Computed properties of Ga7AlAs2Sb6 (Pm)

The starting structure is that of GaSb (F-43m), with 1/8 of the Ga replaced by Al and 1/4 of the Sb replaced by As in one ordered arrangement.

VASP relaxed the cell in r2SCAN, with PBE PAW potentials (Al, Ga_d, As, Sb), a 450 eV cutoff, Gaussian smearing of 0.02 eV. That geometry also served for the hybrid HSE06 (VASP). A copy was also relaxed with PBEsol (VASP).

Computing times, on virtual CPUs of a shared AMD EPYC server
Method | k-points | One run
r2SCAN (VASP) | 3×6×2 | not given
r2SCAN (GPAW) | 3×6×2 | 7.5 min on 8 CPUs
PBEsol (VASP) | 3×6×2 | not given
TPSS (VASP) | 3×6×2 | not given
M05-2X (VASP) | 2×3×1 | not given
HSE06 (VASP) | 2×3×1 | not given
One run is the wall time to compute the 16-atom cell from scratch, at fixed geometry with those k-points, plus any analysis of its bands, orbitals and charges, which differs between methods.

Spin-orbit coupling is left out of the properties listed below, though the crystal holds Sb.

Property | r2SCAN | HSE06 | PBEsol
Band gap (eV) | 0.08 | 0.48 | 0.00
Formation energy (eV/atom) | −0.268 | n/a | −0.148
Volume per atom (Å³) | 27.34 | n/a | 27.14

The r2SCAN gap is so narrow that the bands may be crossed or inverted. M05-2X typically makes a semiconductor's gap 2.1 eV too wide. The hybrid M05-2X in the program VASP disagrees on the band gap, giving 2.65 eV. MS1 in the program VASP has no result, as its relaxation didn't settle in 14 steps.

At 0 K, the machine-learned potential PET-OMAD-S+D3(BJ) finds no imaginary vibration in a supercell of 32 atoms.

The crystal is monoclinic (Pm). Its primitive cell in fractional coordinates:
a, b, c = 8.536, 4.269, 12.004 Å; α, β, γ = 90°, 90.03°, 90°
Al 0.0143 0 0.0064
Ga 0.4896 0 0.9945
Ga 0.2523 0.5 0.2356
Ga 0.748 0.5 0.2478
Ga 0.498 0 0.4979
Ga 0.0012 0 0.5021
Ga 0.7362 0.5 0.7604
Ga 0.2615 0.5 0.7566
As 0.255 0 0.1206
As 0.495 0.5 0.8797
Sb 0.7473 0 0.1205
Sb 0.4964 0.5 0.3708
Sb 0.0033 0.5 0.371
Sb 0.7452 0 0.6294
Sb 0.2539 0 0.6289
Sb 0.0028 0.5 0.8779